Relaxed structures: LaHO2

Biaxial strain was applied to LaHO2 in the (001) plane. Positive strain is tensile. Indices refer to the conventional cell of the ordered crystal (P21/m). The atoms and the rest of the lattice relaxed, so that the only stress is the imposed one.

LaHO2 (P21/m), -1.5% biaxial strain in the (001) plane, relaxed in r2SCAN (VASP):
{"group": "P2_1/m", "cell": {"a": 4.376, "b": 3.876, "c": 6.469, "beta": 106.65}, "sites": [["H", "2e", 0.0131, 0.25, 0.9325], ["La", "2e", 0.3304, 0.75, 0.6949], ["O", "2e", 0.2374, 0.25, 0.9415], ["O", "2e", 0.2396, 0.25, 0.4627]]}

LaHO2 (P21/m), -1.5% biaxial strain in the (001) plane, relaxed in PBEsol (VASP):
{"group": "P2_1/m", "cell": {"a": 4.339, "b": 3.837, "c": 6.416, "beta": 106.49}, "sites": [["H", "2e", 0.0083, 0.25, 0.9343], ["La", "2e", 0.3301, 0.75, 0.6955], ["O", "2e", 0.2371, 0.25, 0.9426], ["O", "2e", 0.2398, 0.25, 0.4633]]}

LaHO2 (P21/m), -3% biaxial strain in the (001) plane, relaxed in r2SCAN (VASP):
{"group": "P2_1/m", "cell": {"a": 4.309, "b": 3.817, "c": 6.531, "beta": 106.09}, "sites": [["H", "2e", 0.0067, 0.25, 0.9345], ["La", "2e", 0.3308, 0.75, 0.6966], ["O", "2e", 0.2339, 0.25, 0.9421], ["O", "2e", 0.2389, 0.25, 0.463]]}

LaHO2 (P21/m), -3% biaxial strain in the (001) plane, relaxed in PBEsol (VASP):
{"group": "P2_1/m", "cell": {"a": 4.273, "b": 3.779, "c": 6.48, "beta": 105.92}, "sites": [["H", "2e", 0.002, 0.25, 0.9369], ["La", "2e", 0.3306, 0.75, 0.6972], ["O", "2e", 0.2336, 0.25, 0.9433], ["O", "2e", 0.2392, 0.25, 0.4637]]}

LaHO2 (P21/m), -4.5% biaxial strain in the (001) plane, relaxed in r2SCAN (VASP):
{"group": "P2_1/m", "cell": {"a": 4.243, "b": 3.758, "c": 6.604, "beta": 105.75}, "sites": [["H", "2e", 0.0005, 0.25, 0.9365], ["La", "2e", 0.3324, 0.75, 0.698], ["O", "2e", 0.2304, 0.25, 0.9419], ["O", "2e", 0.238, 0.25, 0.4632]]}

LaHO2 (P21/m), -4.5% biaxial strain in the (001) plane, relaxed in PBEsol (VASP):
{"group": "P2_1/m", "cell": {"a": 4.207, "b": 3.72, "c": 6.554, "beta": 105.55}, "sites": [["H", "2e", 0.0041, 0.75, 0.0606], ["La", "2e", 0.332, 0.75, 0.6986], ["O", "2e", 0.2303, 0.25, 0.9433], ["O", "2e", 0.2384, 0.25, 0.4639]]}

LaHO2 (P21/m), -4.5% biaxial strain in the (001) plane, other dimensions held, relaxed in r2SCAN (VASP):
{"group": "P2_1/m", "cell": {"a": 4.243, "b": 3.758, "c": 6.388, "beta": 106.6}, "sites": [["H", "2e", 0.0069, 0.75, 0.069], ["La", "2e", 0.3332, 0.75, 0.6994], ["O", "2e", 0.2248, 0.25, 0.9424], ["O", "2e", 0.2384, 0.25, 0.4616]]}

LaHO2 (P21/m), -4.5% biaxial strain in the (001) plane, other dimensions held, relaxed in PBEsol (VASP):
{"group": "P2_1/m", "cell": {"a": 4.207, "b": 3.72, "c": 6.336, "beta": 106.44}, "sites": [["H", "2e", 0.012, 0.75, 0.0669], ["La", "2e", 0.3329, 0.75, 0.7001], ["O", "2e", 0.2244, 0.25, 0.9437], ["O", "2e", 0.2387, 0.25, 0.4622]]}
